Relaxed structures: K2OsBr6

One point defect at a time was put into K2OsBr6: K vacancy; Os vacancy. The perfect cell has 36 atoms. Its lattice was held, and the atoms relaxed.

K2OsBr6 (Fm-3m), spin-polarized, relaxed in PBEsol (VASP):
{"group": "Fm-3m", "cell": {"a": 10.207}, "sites": [["Br", "24e", 0, 0, 0.2425], ["K", "8c", 0.25, 0.25, 0.25], ["Os", "4a", 0, 0, 0]]}

A neutral K vacancy in K2OsBr6 (Fm-3m), 36-atom cell, spin-polarized, relaxed in PBEsol (VASP):
{"group": "P-43m", "cell": {"a": 10.207}, "sites": [["Br", "12i", 0.0082, 0.2517, 0.7483], ["Br", "12i", 0.2506, 0.2506, 0.5076], ["K", "1b", 0.5, 0.5, 0.5], ["K", "3c", 0, 0.5, 0.5], ["K", "3d", 0, 0, 0.5], ["Os", "4e", 0.2489, 0.2489, 0.7511]]}

A neutral Os vacancy in K2OsBr6 (Fm-3m), 36-atom cell, spin-polarized, relaxed in PBEsol (VASP):
{"group": "Pm-3m", "cell": {"a": 10.207}, "sites": [["Br", "6e", 0, 0, 0.2634], ["Br", "6f", 0.241, 0.5, 0.5], ["Br", "12h", 0, 0.2583, 0.5], ["K", "8g", 0.2258, 0.2258, 0.2258], ["Os", "3c", 0, 0.5, 0.5]]}
